Crystal record: Hf2Ti2CN2 (Imm2)

This crystal was built from Hf2Nb2CN2 (Imm2; itself made from Nb4N3 by substitution) by replacing Nb by Ti.

The geometry is from r2SCAN (500 eV cutoff) under symmetry constraints. Values from the hybrid HSE06 and PBEsol follow a separate relaxation.

Computing times, on virtual CPUs of a shared AMD EPYC server
Method | k-points | One run
r2SCAN | 12×12×12 | 4 min on 1 CPU
PBEsol | 12×12×12 | 2.6 min on 1 CPU
r2SCAN+SOC | 12×12×12 | 2.5 min on 4 CPUs
HSE06 | 10×10×10 | 64 s on 12 CPUs
PBEsol+DMFT (w2dynamics) | 10×10×10 | not given
One run is the wall time to compute the 7-atom cell from scratch, at fixed geometry with those k-points, plus any analysis of its bands, orbitals and charges, which differs between methods. DMFT's k-points and times are for primitive cells, which can have fewer atoms, and one run covers its bands and all the iterations of its loop.

The formation energy's elemental references include diamond-cubic C. The resistivity is only the part that phonons cause in a perfect, ordered crystal, by the Boltzmann equation with harmonic phonons and no thermal expansion. In tests, half of 74 compounds measured 1.1 to 2 times r2SCAN's value, or 1.2 to 2.1 times PBEsol's, in part from their defects. A quarter measured more, carbides often several times as much, and a few about a third less than was computed. Spin-orbit coupling is left out, and can matter with Hf: in tests with Ta, W, Re, Ir and Pt, leaving it out put the resistivity 4 to 36% low. The mean over directions is the inverse of the mean conductivity, and is near a polycrystal's value. HSE06 tends to make a metal's bands too wide and its moments too large, so a GGA is often nearer to measurement.

Orthorhombic, Imm2 (No. 44), with a = 4.303 Å, b = 4.524 Å, c = 8.906 Å
C 2b (1/2, 0, 0.248)
N 2b (0, 1/2, 0.253), 2a (0, 0, 0.002)
Ti 2b (1/2, 0, 0.002), 2a (0, 0, 0.233)
Hf 2a (0, 0, 0.762), 2b (0, 1/2, 0.001)

At 0 K, r2SCAN finds no imaginary vibration in a supercell of 448 atoms.

Property | r2SCAN | HSE06 | PBEsol
Formation energy (eV/atom) | −1.406 | −1.324 | −1.368
Volume per atom (Å³) | 12.38 | 12.30 | 12.14
Resistivity from phonons at 300 K (mean over directions), in μΩ cm | 46.6 | n/a | 37.3
Bulk modulus (GPa) | n/a | n/a | 228

It has no band gap in r2SCAN, and the states at the Fermi level are mainly Ti d and Hf d. It has none in HSE06 either. Dynamical mean-field theory (PBEsol+DMFT in w2dynamics; U = 4.6 eV and J = 0.57 eV on Ti d; a static U of 6 eV on N p) describes the paramagnet at 600 K. Such results depend on U and J, and some true Mott insulators stay metals. The paramagnet is a Fermi liquid. It has a mass enhancement of 1.1 and no large unscreened d moment.